Relaxed structures: V4MnMo3

The Mn and Mo atoms of V4MnMo3 were arranged in different patterns on the sites that they share. All patterns used one cell of 16 atoms with 8 of these sites, and the atoms and the lattice relaxed.

V4MnMo3 (P4/mmm), P4/mmm order with 50% unlike pairs, relaxed in r2SCAN (VASP):
{"group": "P4/mmm", "cell": {"a": 4.261, "c": 6.044}, "sites": [["Mn", "1b", 0, 0, 0.5], ["Mo", "1a", 0, 0, 0], ["Mo", "1c", 0.5, 0.5, 0], ["Mo", "1d", 0.5, 0.5, 0.5], ["V", "4i", 0, 0.5, 0.2564]]}

V4MnMo3 (P4/mmm), P4/mmm order with 50% unlike pairs, relaxed in PBEsol (Quantum ESPRESSO):
{"group": "P4/mmm", "cell": {"a": 4.226, "c": 5.992}, "sites": [["Mn", "1b", 0, 0, 0.5], ["Mo", "1a", 0, 0, 0], ["Mo", "1c", 0.5, 0.5, 0], ["Mo", "1d", 0.5, 0.5, 0.5], ["V", "4i", 0, 0.5, 0.2558]]}

V4MnMo3 (P4/mmm), P4/mmm order with 33% unlike pairs, relaxed in r2SCAN (VASP):
{"group": "P4/mmm", "cell": {"a": 6.033, "c": 3.018}, "sites": [["Mn", "1b", 0, 0, 0.5], ["Mo", "1d", 0.5, 0.5, 0.5], ["Mo", "2e", 0, 0.5, 0.5], ["V", "4j", 0.2434, 0.2434, 0]]}

V4MnMo3 (P4/mmm), P4/mmm order with 33% unlike pairs, relaxed in PBEsol (Quantum ESPRESSO):
{"group": "P4/mmm", "cell": {"a": 5.981, "c": 2.994}, "sites": [["Mn", "1b", 0, 0, 0.5], ["Mo", "1d", 0.5, 0.5, 0.5], ["Mo", "2e", 0, 0.5, 0.5], ["V", "4j", 0.2441, 0.2441, 0]]}
